Relaxed structures: PtTe2

In PtTe2, one Pt atom in 9 was replaced by Zn or Ge. All runs used one cell of 27 atoms, in which the atoms and the lattice relaxed.

PtTe2 (P-3m1), relaxed in SOGGA11 (VASP) (doubtful: it relaxed to a cell whose proportions differ from the given one's by over 8%):
{"group": "P-3m1", "cell": {"a": 4.02, "c": 4.938}, "sites": [["Pt", "1a", 0, 0, 0], ["Te", "2d", "1/3", "2/3", 0.7215]]}

PtTe2 (P-3m1), relaxed in r2SCAN+SOC (our DFT code):
{"group": "P-3m1", "cell": {"a": 4.04, "c": 5.605}, "sites": [["Pt", "1a", 0, 0, 0], ["Te", "2d", "1/3", "2/3", 0.7554]]}

Zn substituting for Pt in PtTe2 (P-3m1), 1 in 9, relaxed in r2SCAN (our DFT code):
{"group": "R-3m", "cell": {"a": 12.141, "c": 16.642}, "sites": [["Pt", "6c", 0, 0, 0.3327], ["Pt", "18f", 0, 0.3346, 0], ["Te", "18h", 0.1052, 0.5526, 0.5824], ["Te", "18h", 0.111, 0.2221, 0.5852], ["Te", "18h", 0.1111, 0.2222, 0.2507], ["Zn", "3a", 0, 0, 0]]}

Zn substituting for Pt in PtTe2 (P-3m1), 1 in 9, relaxed in PBEsol (our DFT code):
{"group": "R-3m", "cell": {"a": 12.127, "c": 15.516}, "sites": [["Pt", "6c", 0, 0, 0.333], ["Pt", "18f", 0, 0.3344, 0], ["Te", "18h", 0.1064, 0.5532, 0.5781], ["Te", "18h", 0.111, 0.2221, 0.5801], ["Te", "18h", 0.111, 0.2221, 0.2458], ["Zn", "3a", 0, 0, 0]]}

Zn substituting for Pt in PtTe2 (P-3m1), 1 in 9, relaxed in SOGGA11 (VASP) (doubtful: it relaxed to a cell whose proportions differ from the given one's by over 8%):
{"group": "R-3m", "cell": {"a": 12.072, "c": 14.893}, "sites": [["Pt", "6c", 0, 0, 0.3339], ["Pt", "18f", 0, 0.3346, 0], ["Te", "18h", 0.1069, 0.5535, 0.5733], ["Te", "18h", 0.1108, 0.2215, 0.2402], ["Te", "18h", 0.1108, 0.5554, 0.241], ["Zn", "3a", 0, 0, 0]]}

Zn substituting for Pt in PtTe2 (P-3m1), 1 in 9, relaxed in r2SCAN+SOC (our DFT code):
{"group": "R-3m", "cell": {"a": 12.123, "c": 16.882}, "sites": [["Pt", "6c", 0, 0, 0.3327], ["Pt", "18f", 0, 0.3346, 0], ["Te", "18h", 0.105, 0.5525, 0.5832], ["Te", "18h", 0.1111, 0.2221, 0.5862], ["Te", "18h", 0.1111, 0.5555, 0.9183], ["Zn", "3a", 0, 0, 0]]}

Zn substituting for Pt in PtTe2 (P-3m1), 1 in 9, relaxed in HSE06 (our DFT code):
{"group": "R-3m", "cell": {"a": 12.108, "c": 16.349}, "sites": [["Pt", "6c", 0, 0, 0.3323], ["Pt", "18f", 0, 0.3348, 0], ["Te", "18h", 0.1049, 0.5524, 0.5818], ["Te", "18h", 0.111, 0.2221, 0.2499], ["Te", "18h", 0.1111, 0.2221, 0.5854], ["Zn", "3a", 0, 0, 0]]}

Ge substituting for Pt in PtTe2 (P-3m1), 1 in 9, relaxed in r2SCAN (our DFT code):
{"group": "R-3m", "cell": {"a": 12.097, "c": 16.835}, "sites": [["Ge", "3a", 0, 0, 0], ["Pt", "6c", 0, 0, 0.3321], ["Pt", "18f", 0, 0.333, 0], ["Te", "18h", 0.1055, 0.5528, 0.5794], ["Te", "18h", 0.1098, 0.5549, 0.918], ["Te", "18h", 0.1111, 0.2221, 0.586]]}

Ge substituting for Pt in PtTe2 (P-3m1), 1 in 9, relaxed in PBEsol (our DFT code):
{"group": "R-3m", "cell": {"a": 12.114, "c": 15.648}, "sites": [["Ge", "3a", 0, 0, 0], ["Pt", "6c", 0, 0, 0.3336], ["Pt", "18f", 0, 0.3331, 0], ["Te", "18h", 0.1041, 0.5521, 0.5749], ["Te", "18h", 0.1108, 0.5554, 0.2468], ["Te", "18h", 0.111, 0.5555, 0.9138]]}

Ge substituting for Pt in PtTe2 (P-3m1), 1 in 9, relaxed in SOGGA11 (VASP) (doubtful: it relaxed to a cell whose proportions differ from the given one's by over 8%):
{"group": "R-3m", "cell": {"a": 12.07, "c": 14.965}, "sites": [["Ge", "3a", 0, 0, 0], ["Pt", "6c", 0, 0, 0.3347], ["Pt", "18f", 0, 0.3334, 0], ["Te", "18h", 0.105, 0.5525, 0.5713], ["Te", "18h", 0.1106, 0.5553, 0.2402], ["Te", "18h", 0.1107, 0.2215, 0.2416]]}

Ge substituting for Pt in PtTe2 (P-3m1), 1 in 9, relaxed in r2SCAN+SOC (our DFT code):
{"group": "R-3m", "cell": {"a": 12.074, "c": 17.132}, "sites": [["Ge", "3a", 0, 0, 0], ["Pt", "6c", 0, 0, 0.332], ["Pt", "18f", 0, 0.3329, 0], ["Te", "18h", 0.1055, 0.5527, 0.5808], ["Te", "18h", 0.1098, 0.5549, 0.9191], ["Te", "18h", 0.111, 0.2221, 0.5871]]}

Ge substituting for Pt in PtTe2 (P-3m1), 1 in 9, relaxed in HSE06 (our DFT code):
{"group": "R-3m", "cell": {"a": 12.042, "c": 16.678}, "sites": [["Ge", "3a", 0, 0, 0], ["Pt", "6c", 0, 0, 0.3315], ["Pt", "18f", 0, 0.3328, 0], ["Te", "18h", 0.1067, 0.5534, 0.5794], ["Te", "18h", 0.1096, 0.5548, 0.9179], ["Te", "18h", 0.111, 0.222, 0.5867]]}
